Relaxed structures: HfScW2Mo2

In HfScW2Mo2, a fraction x of the Mo atoms was replaced by V. Every composition used one cell of 6 atoms with 2 of these sites, and the atoms and the lattice relaxed.

HfScW2Mo2 (Imm2), relaxed in optB88-vdW (CP2K):
{"group": "Imm2", "cell": {"a": 5.348, "b": 5.396, "c": 7.597}, "sites": [["Hf", "2b", 0, 0.5, 0.2502], ["Mo", "4c", 0.2495, 0.5, 0.8748], ["Sc", "2a", 0, 0, 0], ["W", "4d", 0, 0.2502, 0.6251]]}

HfScW2VMo (Cm), relaxed in PBEsol (VASP):
{"group": "Cm", "cell": {"a": 9.109, "b": 5.317, "c": 5.225, "beta": 124.97}, "sites": [["Hf", "2a", 0.2498, 0, 0.7497], ["Mo", "2a", 0.1251, 0.5, 0.8756], ["Sc", "2a", 0, 0, 0], ["V", "2a", 0.1251, 0.5, 0.3749], ["W", "4b", 0.375, 0.2501, 0.3749]]}

HfScW2VMo (Cm), relaxed in optB88-vdW (CP2K):
{"group": "Cm", "cell": {"a": 9.186, "b": 5.367, "c": 5.269, "beta": 124.84}, "sites": [["Hf", "2a", 0.2497, 0, 0.7496], ["Mo", "2a", 0.1252, 0.5, 0.8757], ["Sc", "2a", 0, 0, 0], ["V", "2a", 0.1252, 0.5, 0.3748], ["W", "4b", 0.375, 0.2501, 0.3749]]}

HfScW2V2 (Imm2), relaxed in PBEsol (VASP):
{"group": "Imm2", "cell": {"a": 5.242, "b": 5.26, "c": 7.334}, "sites": [["Hf", "2b", 0, 0.5, 0.2502], ["Sc", "2a", 0, 0, 0.0005], ["V", "4c", 0.2493, 0, 0.3747], ["W", "4d", 0, 0.25, 0.6249]]}

HfScW2V2 (Imm2), relaxed in optB88-vdW (CP2K):
{"group": "Imm2", "cell": {"a": 5.261, "b": 5.316, "c": 7.429}, "sites": [["Hf", "2b", 0, 0.5, 0.2504], ["Sc", "2a", 0, 0, 0.0005], ["V", "4c", 0.2497, 0, 0.3747], ["W", "4d", 0, 0.25, 0.6249]]}
